Relaxed structures: GaAlO3

One point defect at a time was put into GaAlO3: Al vacancy; Ga vacancy. The perfect cell has 40 atoms. Its lattice was held, and the atoms relaxed.

A neutral Al vacancy in GaAlO3 (R32), 40-atom cell, spin-polarized, relaxed in PBE (VASP):
{"group": "R3", "cell": {"a": 9.882, "c": 13.371}, "sites": [["Al", "3a", 0, 0, 0.0913], ["Al", "9b", 0.0015, 0.5013, 0.8973], ["Al", "9b", 0.006, 0.5023, 0.1028], ["Ga", "3a", 0, 0, 0.3909], ["Ga", "3a", 0, 0, 0.6026], ["Ga", "9b", 0.0062, 0.5055, 0.3927], ["Ga", "9b", 0.0135, 0.5029, 0.6044], ["O", "9b", 0.0022, 0.3289, 0.8375], ["O", "9b", 0.0044, 0.6492, 0.9969], ["O", "9b", 0.0123, 0.8119, 0.8298], ["O", "9b", 0.0181, 0.1873, 0.3331], ["O", "9b", 0.1566, 0.0039, 0.0093], ["O", "9b", 0.1582, 0.1555, 0.4996], ["O", "9b", 0.1679, 0.6704, 0.8336], ["O", "9b", 0.1715, 0.4807, 0.3358]]}
